Relaxed structures: Cd3S2Te

One point defect at a time was put into Cd3S2Te: S vacancy (site 1 of 4); Te vacancy (site 2 of 2). The perfect cell has 36 atoms. Its lattice was held, and the atoms relaxed.

Cd3S2Te (Cm), relaxed in HSE06:
{"group": "Cm", "cell": {"a": 15.988, "b": 4.326, "c": 10.242, "beta": 105.36}, "sites": [["Cd", "2a", 0.0548, 0, 0.5806], ["Cd", "2a", 0.1271, 0, 0.2262], ["Cd", "2a", 0.23, 0.5, 0.957], ["Cd", "2a", 0.2762, 0.5, 0.5604], ["Cd", "2a", 0.3822, 0, 0.2946], ["Cd", "2a", 0.4302, 0, 0.8778], ["S", "2a", 0.188, 0, 0.4842], ["S", "2a", 0.244, 0, 0.0994], ["S", "2a", 0.3416, 0.5, 0.8168], ["S", "2a", 0.3967, 0.5, 0.4335], ["Te", "2a", 0.0137, 0.5, 0.1575], ["Te", "2a", 0.0695, 0.5, 0.7581]]}

Cd3S2Te (Cm), relaxed in PBEsol:
{"group": "Cm", "cell": {"a": 15.816, "b": 4.279, "c": 10.132, "beta": 105.46}, "sites": [["Cd", "2a", 0.0549, 0, 0.5795], ["Cd", "2a", 0.1275, 0, 0.2256], ["Cd", "2a", 0.2299, 0.5, 0.9573], ["Cd", "2a", 0.276, 0.5, 0.5607], ["Cd", "2a", 0.3824, 0, 0.2955], ["Cd", "2a", 0.43, 0, 0.8776], ["S", "2a", 0.1882, 0, 0.484], ["S", "2a", 0.2443, 0, 0.099], ["S", "2a", 0.3414, 0.5, 0.8171], ["S", "2a", 0.3964, 0.5, 0.4341], ["Te", "2a", 0.0136, 0.5, 0.1577], ["Te", "2a", 0.0693, 0.5, 0.7579]]}

A neutral S vacancy (site 1 of 4) in Cd3S2Te (Cm), 36-atom cell, relaxed in HSE06:
35
Lattice="-2.7042 0 9.879 7.9941 -6.4884 -0.0069 7.9941 6.4884 -0.0069" pbc="T T T"
S 11.694 -2.13 0.92
S 11.694 2.13 0.92
S 3.615 0 0.985
Te 7.801 -4.341 1.55
Te 7.791 0 1.557
Te 7.801 4.341 1.55
Cd 9.457 -2.165 2.123
Cd 9.457 2.165 2.123
Cd 1.429 0 2.297
Cd 5.33 -4.283 2.896
Cd 5.306 0 2.9
Cd 5.33 4.283 2.896
S 5.159 -2.147 4.302
S 13.17 0 4.253
S 5.159 2.147 4.302
S 9.632 -2.205 4.747
S 9.632 2.205 4.747
S 1.69 0 4.849
Cd 10.783 0 5.058
Cd 2.916 -2.163 5.598
Cd 2.916 2.163 5.598
Cd 7.237 -2.15 5.82
Cd -0.691 0 5.818
Cd 7.237 2.15 5.82
Te 6.883 -4.349 7.556
Te 7.266 0 7.604
Te 6.883 4.349 7.556
S 3.282 -2.237 8.113
S 3.282 2.237 8.113
Cd 4.241 -4.694 8.72
Cd 4.586 0 8.654
Cd 4.241 4.694 8.72
Cd 9.735 0 9.301
Cd 1.065 -2.155 9.424
Cd 1.065 2.155 9.424

A neutral S vacancy (site 1 of 4) in Cd3S2Te (Cm), 36-atom cell, relaxed in PBEsol:
35
Lattice="-2.6834 0 9.7706 7.9081 -6.4187 -0.0135 7.9081 6.4187 -0.0135" pbc="T T T"
S 11.584 -2.096 0.884
S 11.584 2.096 0.884
S 3.576 0 0.962
Te 7.717 -4.289 1.509
Te 7.699 0 1.535
Te 7.717 4.289 1.509
Cd 9.371 -2.133 2.086
Cd 9.371 2.133 2.086
Cd 1.412 0 2.269
Cd 5.281 -4.243 2.866
Cd 5.24 0 2.869
Cd 5.281 4.243 2.866
S 13.029 0 4.207
S 5.092 -2.126 4.252
S 5.092 2.126 4.252
S 9.52 -2.189 4.683
S 9.52 2.189 4.683
S 1.674 0 4.797
Cd 10.662 0 5.025
Cd 2.877 -2.141 5.546
Cd 2.877 2.141 5.546
Cd 7.155 -2.131 5.742
Cd 7.155 2.131 5.742
Cd -0.676 0 5.761
Te 6.778 -4.3 7.477
Te 7.196 0 7.521
Te 6.778 4.3 7.477
S 3.253 -2.234 8.032
S 3.253 2.234 8.032
Cd 4.526 0 8.545
Cd 4.152 -4.717 8.603
Cd 4.152 4.717 8.603
Cd 9.629 0 9.184
Cd 1.045 -2.13 9.309
Cd 1.045 2.13 9.309

A neutral S vacancy (site 1 of 4) in Cd3S2Te (Cm), 36-atom cell, relaxed in r2SCAN:
35
Lattice="-2.7075 0 9.8542 7.9847 -6.4899 -0.0121 7.9847 6.4899 -0.0121" pbc="T T T"
S 11.689 -2.12 0.897
S 11.689 2.12 0.897
S 3.611 0 0.971
Te 7.792 -4.339 1.542
Te 7.792 4.339 1.542
Te 7.78 0 1.558
Cd 9.457 -2.161 2.106
Cd 9.457 2.161 2.106
Cd 1.43 0 2.29
Cd 5.32 -4.288 2.891
Cd 5.29 0 2.892
Cd 5.32 4.288 2.891
S 13.146 0 4.24
S 5.142 -2.148 4.286
S 5.142 2.148 4.286
S 9.622 -2.211 4.731
S 9.622 2.211 4.731
S 1.694 0 4.842
Cd 10.76 0 5.057
Cd 2.909 -2.163 5.593
Cd 2.909 2.163 5.593
Cd 7.226 -2.152 5.79
Cd -0.686 0 5.799
Cd 7.226 2.152 5.79
Te 6.854 -4.349 7.53
Te 6.854 4.349 7.53
Te 7.263 0 7.578
S 3.281 -2.247 8.102
S 3.281 2.247 8.102
Cd 4.575 0 8.625
Cd 4.205 -4.734 8.687
Cd 4.205 4.734 8.687
Cd 9.742 0 9.255
Cd 1.054 -2.157 9.392
Cd 1.054 2.157 9.392

A neutral Te vacancy (site 2 of 2) in Cd3S2Te (Cm), 36-atom cell, relaxed in HSE06:
35
Lattice="-2.7042 0 9.879 7.9941 -6.4884 -0.0069 7.9941 6.4884 -0.0069" pbc="T T T"
S 11.592 -2.14 1.002
S 3.624 0 0.961
S 11.592 2.14 1.002
Te 7.923 -4.048 1.618
Te 7.923 4.048 1.618
Cd 9.246 -1.401 2.152
Cd 1.295 0 2.16
Cd 9.246 1.401 2.152
Cd 5.37 -4.328 2.824
Cd 5.37 4.328 2.824
Cd 4.833 0 3.144
S 13.236 0 4.227
S 5.202 -2.176 4.307
S 5.202 2.176 4.307
S 9.693 -2.089 4.749
S 1.773 0 4.731
S 9.693 2.089 4.749
Cd 2.856 -2.261 5.497
Cd 2.856 2.261 5.497
Cd 10.969 0 5.552
Cd -0.639 0 5.701
Cd 7.357 -2.122 5.764
Cd 7.357 2.122 5.764
Te 7.079 -4.332 7.463
Te 7.079 4.332 7.463
Te 7.092 0 7.589
S 3.236 -2.192 8.065
S 11.34 0 8.104
S 3.236 2.192 8.065
Cd 4.419 0 8.239
Cd 4.573 -4.318 8.767
Cd 4.573 4.318 8.767
Cd 1.058 -2.226 9.485
Cd 9.22 0 9.532
Cd 1.058 2.226 9.485

A neutral Te vacancy (site 2 of 2) in Cd3S2Te (Cm), 36-atom cell, relaxed in PBEsol:
35
Lattice="-2.6834 0 9.7706 7.9081 -6.4187 -0.0135 7.9081 6.4187 -0.0135" pbc="T T T"
S 3.583 0 0.933
S 11.442 -2.116 0.992
S 11.442 2.116 0.992
Te 7.843 -3.993 1.604
Te 7.843 3.993 1.604
Cd 9.13 -1.379 2.115
Cd 1.285 0 2.126
Cd 9.13 1.379 2.115
Cd 5.309 -4.283 2.788
Cd 5.309 4.283 2.788
Cd 4.767 0 3.112
S 13.086 0 4.169
S 5.144 -2.162 4.26
S 5.144 2.162 4.26
S 9.592 -2.066 4.666
S 1.764 0 4.671
S 9.592 2.066 4.666
Cd 2.826 -2.235 5.44
Cd 2.826 2.235 5.44
Cd 10.846 0 5.482
Cd -0.622 0 5.617
Cd 7.284 -2.093 5.685
Cd 7.284 2.093 5.685
Te 6.995 -4.287 7.364
Te 6.995 4.287 7.364
Te 7.021 0 7.505
S 3.189 -2.177 7.982
S 11.21 0 8.006
S 3.189 2.177 7.982
Cd 4.366 0 8.152
Cd 4.519 -4.273 8.669
Cd 4.519 4.273 8.669
Cd 1.032 -2.207 9.379
Cd 9.119 0 9.429
Cd 1.032 2.207 9.379

A neutral Te vacancy (site 2 of 2) in Cd3S2Te (Cm), 36-atom cell, relaxed in r2SCAN:
35
Lattice="-2.7075 0 9.8542 7.9847 -6.4899 -0.0121 7.9847 6.4899 -0.0121" pbc="T T T"
S 3.625 0 0.944
S 11.559 -2.14 1
S 11.559 2.14 1
Te 7.914 -4.045 1.62
Te 7.914 4.045 1.62
Cd 9.215 -1.388 2.136
Cd 1.297 0 2.141
Cd 9.215 1.388 2.136
Cd 5.355 -4.328 2.817
Cd 5.355 4.328 2.817
Cd 4.817 0 3.14
S 13.216 0 4.205
S 5.195 -2.179 4.294
S 5.195 2.179 4.294
S 9.691 -2.086 4.719
S 1.79 0 4.711
S 9.691 2.086 4.719
Cd 2.854 -2.264 5.484
Cd 10.959 0 5.534
Cd 2.854 2.264 5.484
Cd 7.357 -2.118 5.736
Cd -0.623 0 5.664
Cd 7.357 2.118 5.736
Te 7.064 -4.336 7.425
Te 7.064 4.336 7.425
Te 7.08 0 7.569
S 3.224 -2.197 8.049
S 3.224 2.197 8.049
S 11.32 0 8.082
Cd 4.403 0 8.218
Cd 4.563 -4.32 8.743
Cd 4.563 4.32 8.743
Cd 1.043 -2.233 9.46
Cd 9.206 0 9.514
Cd 1.043 2.233 9.46
